Relaxed structures: LiTiFePt

Films of LiTiFePt with (110) faces were cut to different thicknesses. Each has the bulk's composition, and bare surfaces. The in-plane lattice was held at the bulk's, and all atoms relaxed.

The (110) surface of LiTiFePt (F-43m), 4.2 Å film, spin-polarized, relaxed in PBEsol (GPAW) (doubtful):
8
Lattice="5.9066 0 0 0 4.1766 0 0 0 15.0789" pbc="T T F"
Li 5.904 2.088 5.801
Ti 2.996 2.088 6.347
Pt 4.458 0 6.687
Fe 1.408 0 6.841
Fe 4.362 2.088 8.238
Pt 1.505 2.088 8.392
Ti 0.043 0 8.731
Li 2.95 0 9.278

The (110) surface of LiTiFePt (F-43m), 6.2 Å film, spin-polarized, relaxed in PBEsol (GPAW):
12
Lattice="5.9066 0 0 0 4.1766 0 0 0 17.1578" pbc="T T F"
Li 5.893 2.088 5.593
Pt 4.493 0 6.483
Fe 1.38 0 6.614
Ti 3.024 2.088 6.613
Li 3 0 8.579
Ti 5.826 0 8.579
Pt 1.438 2.088 8.579
Fe 4.455 2.088 8.579
Fe 1.38 0 10.543
Ti 3.024 2.088 10.545
Pt 4.493 0 10.675
Li 5.893 2.088 11.565

The (110) surface of LiTiFePt (F-43m), 8.3 Å film, spin-polarized, relaxed in PBEsol (GPAW):
16
Lattice="5.9066 0 0 0 4.1766 0 0 0 19.2368" pbc="T T F"
Li 0.047 2.088 5.461
Pt 4.618 0 6.528
Ti 3.178 2.088 6.467
Fe 1.263 0 6.705
Pt 1.381 2.088 8.332
Fe 4.418 2.088 8.409
Li 2.949 0 8.576
Ti 5.772 0 8.814
Ti 2.818 2.088 10.423
Li 5.903 2.088 10.661
Fe 1.465 0 10.828
Pt 4.334 0 10.904
Fe 4.217 2.088 12.532
Pt 1.665 2.088 12.708
Ti 0.225 0 12.769
Li 3.001 0 13.775
